Relaxed structures: Pd2Sb

In Pd2Sb, one Sb atom in 12 (9-fold site) was replaced by Ge, As or Bi. All runs used one cell of 36 atoms, in which the atoms and the lattice relaxed.

Pd2Sb (Cc), relaxed in r2SCAN:
{"group": "Cc", "cell": {"a": 3.445, "b": 17.567, "c": 6.973, "beta": 90.04}, "sites": [["Pd", "4a", 0.0001, 0.3298, 0.0509], ["Pd", "4a", 0.0001, 0.1753, 0.8974], ["Pd", "4a", 0.5, 0.0865, 0.1774], ["Pd", "4a", 0.5, 0.4617, 0.0004], ["Sb", "4a", 0, 0.4425, 0.3063], ["Sb", "4a", 0.4998, 0.2952, 0.7767]]}

Pd2Sb (Cc), relaxed in PBEsol:
{"group": "Cc", "cell": {"a": 3.375, "b": 17.524, "c": 6.946, "beta": 90.05}, "sites": [["Pd", "4a", 0, 0.0389, 0.4985], ["Pd", "4a", 0.0001, 0.3302, 0.0524], ["Pd", "4a", 0.0002, 0.1755, 0.8994], ["Pd", "4a", 0.4999, 0.0863, 0.1766], ["Sb", "4a", 0.0001, 0.4428, 0.306], ["Sb", "4a", 0.4997, 0.2946, 0.7762]]}

Ge substituting for Sb (9-fold site) in Pd2Sb (Cc), 1 in 12, relaxed in r2SCAN:
36
Lattice="-3.4375 0.0005 6.9517 -6.8708 0.0008 -6.9497 5.1553 -8.7322 -0.0011" pbc="T T T"
Pd -5.154 -2.929 -6.56
Ge -5.159 -1.011 -4.823
Pd -3.511 -3.001 -4.197
Pd -1.663 -8.102 -3.521
Pd -3.418 -5.751 -3.124
Pd 0.011 -5.766 -3.114
Pd -5.187 -1.487 -2.328
Pd -1.688 -1.513 -2.232
Sb -3.447 -3.542 -1.561
Sb -6.885 -3.563 -1.549
Sb 0.022 -3.58 -1.542
Sb -0.016 -7.75 -1.342
Sb -3.414 -7.728 -1.348
Pd -5.146 -5.676 -0.724
Pd -1.717 -5.667 -0.716
Pd 1.717 -5.672 -0.704
Pd -3.451 -0.682 0.001
Pd -6.922 -0.675 0.072
Pd 0.066 -0.657 0.071
Pd -5.17 -2.974 0.358
Pd -1.704 -2.965 0.351
Pd -3.423 -7.278 1.248
Pd -0.006 -7.224 1.238
Pd 3.434 -7.213 1.228
Sb -5.142 -5.165 1.92
Sb -1.725 -5.152 1.918
Sb 1.713 -5.143 1.933
Sb -5.179 -1.008 2.139
Sb -1.688 -1 2.124
Pd -3.431 -3.054 2.759
Pd 0.061 -3.019 2.753
Pd -1.78 -8.128 3.445
Pd 1.726 -8.065 3.475
Pd -0.023 -5.769 3.83
Pd -1.708 -1.505 4.704
Sb -0.005 -7.742 5.603

Ge substituting for Sb (9-fold site) in Pd2Sb (Cc), 1 in 12, relaxed in PBEsol:
36
Lattice="-3.3624 -0.0026 6.9279 -6.7232 0.0027 -6.9271 5.0429 -8.718 0.003" pbc="T T T"
Pd -5.042 -2.916 -6.526
Ge -5.046 -1.004 -4.81
Pd -3.423 -3.007 -4.168
Pd -1.63 -8.079 -3.515
Pd -3.343 -5.753 -3.102
Pd 0.008 -5.763 -3.091
Pd -5.073 -1.48 -2.321
Pd -1.649 -1.507 -2.229
Sb -3.373 -3.55 -1.562
Sb -6.735 -3.567 -1.548
Sb 0.02 -3.586 -1.536
Sb -3.344 -7.721 -1.346
Sb -0.016 -7.74 -1.335
Pd -5.037 -5.662 -0.706
Pd -1.685 -5.654 -0.696
Pd 1.679 -5.659 -0.684
Pd -6.766 -0.681 0.048
Pd -3.376 -0.689 -0.013
Pd 0.058 -0.665 0.052
Pd -5.054 -2.962 0.367
Pd -1.673 -2.953 0.361
Pd -3.349 -7.27 1.238
Pd -0.008 -7.215 1.232
Pd 3.36 -7.207 1.222
Sb -5.032 -5.144 1.91
Sb -1.687 -5.132 1.91
Sb 1.677 -5.126 1.925
Sb -5.068 -1.002 2.129
Sb -1.653 -0.995 2.117
Pd -3.357 -3.054 2.768
Pd 0.05 -3.024 2.759
Pd -1.739 -8.103 3.429
Pd 1.686 -8.044 3.451
Pd -0.024 -5.77 3.83
Pd -1.677 -1.502 4.685
Sb -0.004 -7.738 5.585

As substituting for Sb (9-fold site) in Pd2Sb (Cc), 1 in 12, relaxed in r2SCAN:
36
Lattice="-3.4589 0.0012 6.9364 -6.9087 0 -6.9321 5.1848 -8.725 -0.0032" pbc="T T T"
Pd -5.185 -2.905 -6.539
As -5.186 -1.02 -4.826
Pd -3.471 -3.016 -4.197
Pd -1.727 -8.084 -3.494
Pd 0.007 -5.772 -3.111
Pd -3.437 -5.74 -3.111
Pd -5.206 -1.494 -2.351
Pd -1.678 -1.513 -2.229
Sb -3.456 -3.542 -1.56
Sb 0.016 -3.583 -1.527
Sb -6.928 -3.548 -1.536
Sb -0.008 -7.747 -1.355
Sb -3.439 -7.72 -1.335
Pd -5.175 -5.681 -0.717
Pd -1.718 -5.674 -0.71
Pd 1.719 -5.649 -0.702
Pd -6.905 -0.677 0.036
Pd -3.471 -0.687 -0.026
Pd 0.013 -0.651 0.066
Pd -5.181 -2.979 0.346
Pd -1.728 -2.971 0.354
Pd 0.016 -7.213 1.226
Pd 3.419 -7.201 1.225
Pd -3.43 -7.305 1.268
Sb -5.173 -5.176 1.916
Sb -1.735 -5.163 1.919
Sb 1.721 -5.122 1.937
Sb -5.175 -1.004 2.128
Sb -1.742 -0.995 2.124
Pd 0.005 -3.022 2.745
Pd -3.451 -3.067 2.755
Pd -1.728 -8.102 3.461
Pd 1.729 -8.037 3.48
Pd -0.02 -5.746 3.825
Pd -1.752 -1.5 4.707
Sb -0.008 -7.725 5.591

As substituting for Sb (9-fold site) in Pd2Sb (Cc), 1 in 12, relaxed in PBEsol:
36
Lattice="-3.3753 -0.0024 6.9195 -6.7434 0.0026 -6.916 5.0595 -8.7192 0.0014" pbc="T T T"
Pd -5.058 -2.897 -6.509
As -5.059 -1.006 -4.812
Pd -3.391 -3.021 -4.168
Pd -1.669 -8.069 -3.501
Pd 0.009 -5.769 -3.089
Pd -3.353 -5.748 -3.093
Pd -5.086 -1.486 -2.342
Pd -1.645 -1.505 -2.228
Sb -3.377 -3.551 -1.56
Sb -6.76 -3.565 -1.536
Sb 0.017 -3.586 -1.527
Sb -3.357 -7.722 -1.339
Sb -0.009 -7.74 -1.344
Pd -5.049 -5.67 -0.699
Pd -1.687 -5.661 -0.692
Pd 1.679 -5.645 -0.68
Pd -6.746 -0.685 0.022
Pd -3.392 -0.693 -0.033
Pd 0.022 -0.662 0.046
Pd -5.06 -2.97 0.361
Pd -1.687 -2.957 0.364
Pd 0.003 -7.214 1.224
Pd 3.349 -7.205 1.221
Pd -3.349 -7.295 1.25
Sb -5.048 -5.158 1.909
Sb -1.694 -5.143 1.91
Sb 1.68 -5.116 1.93
Sb -5.06 -1 2.123
Sb -1.689 -0.992 2.117
Pd -3.369 -3.067 2.768
Pd 0.01 -3.033 2.756
Pd -1.706 -8.092 3.438
Pd 1.687 -8.029 3.457
Pd -0.025 -5.76 3.829
Pd -1.697 -1.5 4.689
Sb -0.008 -7.73 5.58

Bi substituting for Sb (9-fold site) in Pd2Sb (Cc), 1 in 12, relaxed in r2SCAN:
36
Lattice="-3.4491 0.0009 6.9909 -6.898 -0.0001 -6.9909 5.1743 -8.8162 -0.0008" pbc="T T T"
Pd -5.168 -3.023 -6.677
Bi -5.173 -1.008 -4.84
Pd -3.39 -3.145 -4.199
Pd -1.769 -8.09 -3.441
Pd -3.501 -5.829 -3.128
Pd 0.002 -5.8 -3.143
Pd -1.793 -1.526 -2.268
Pd -5.107 -1.552 -2.19
Sb -6.881 -3.607 -1.574
Sb -0.015 -3.59 -1.577
Sb -3.451 -3.651 -1.544
Sb 0.021 -7.795 -1.372
Sb -3.473 -7.807 -1.333
Pd -5.197 -5.716 -0.697
Pd -1.715 -5.732 -0.725
Pd 1.739 -5.729 -0.737
Pd -6.857 -0.66 -0.058
Pd -0.053 -0.694 -0.07
Pd -3.435 -0.668 0.033
Pd -5.172 -3.006 0.368
Pd -1.733 -3.014 0.356
Pd 0.027 -7.286 1.228
Pd 3.446 -7.296 1.247
Pd -3.466 -7.232 1.237
Sb -1.711 -5.224 1.935
Sb 1.73 -5.183 1.91
Sb -5.191 -5.208 1.954
Sb -5.188 -1.009 2.134
Sb -1.713 -1.016 2.143
Pd -3.452 -3.081 2.775
Pd -0.062 -3.133 2.774
Pd 1.718 -8.17 3.501
Pd -1.674 -8.071 3.517
Pd 0.051 -5.808 3.848
Pd -1.711 -1.525 4.737
Sb 0.004 -7.796 5.638

Bi substituting for Sb (9-fold site) in Pd2Sb (Cc), 1 in 12, relaxed in PBEsol:
36
Lattice="-3.3798 0.002 6.9623 -6.7576 -0.0008 -6.9614 5.0697 -8.7927 -0.0025" pbc="T T T"
Pd -5.064 -3.004 -6.638
Bi -5.069 -0.998 -4.821
Pd -3.329 -3.134 -4.168
Pd -1.734 -8.06 -3.447
Pd -3.431 -5.818 -3.106
Pd 0.003 -5.795 -3.12
Pd -1.752 -1.519 -2.265
Pd -5.01 -1.548 -2.191
Sb -6.744 -3.61 -1.568
Sb -0.013 -3.593 -1.574
Sb -3.379 -3.648 -1.541
Sb 0.019 -7.784 -1.37
Sb -3.399 -7.789 -1.328
Pd -5.09 -5.699 -0.679
Pd -1.676 -5.715 -0.708
Pd 1.701 -5.71 -0.721
Pd -6.72 -0.671 -0.064
Pd -0.049 -0.701 -0.078
Pd -3.366 -0.679 0.014
Pd -5.069 -2.99 0.376
Pd -1.695 -2.998 0.366
Pd 0.028 -7.272 1.215
Pd 3.371 -7.279 1.234
Pd -3.395 -7.217 1.228
Sb -5.085 -5.184 1.943
Sb -1.677 -5.199 1.923
Sb 1.694 -5.158 1.897
Sb -5.079 -1.002 2.124
Sb -1.681 -1.007 2.132
Pd -3.38 -3.078 2.777
Pd -0.055 -3.123 2.779
Pd 1.685 -8.136 3.473
Pd -1.639 -8.043 3.483
Pd 0.05 -5.799 3.842
Pd -1.676 -1.515 4.712
Sb 0.002 -7.779 5.611
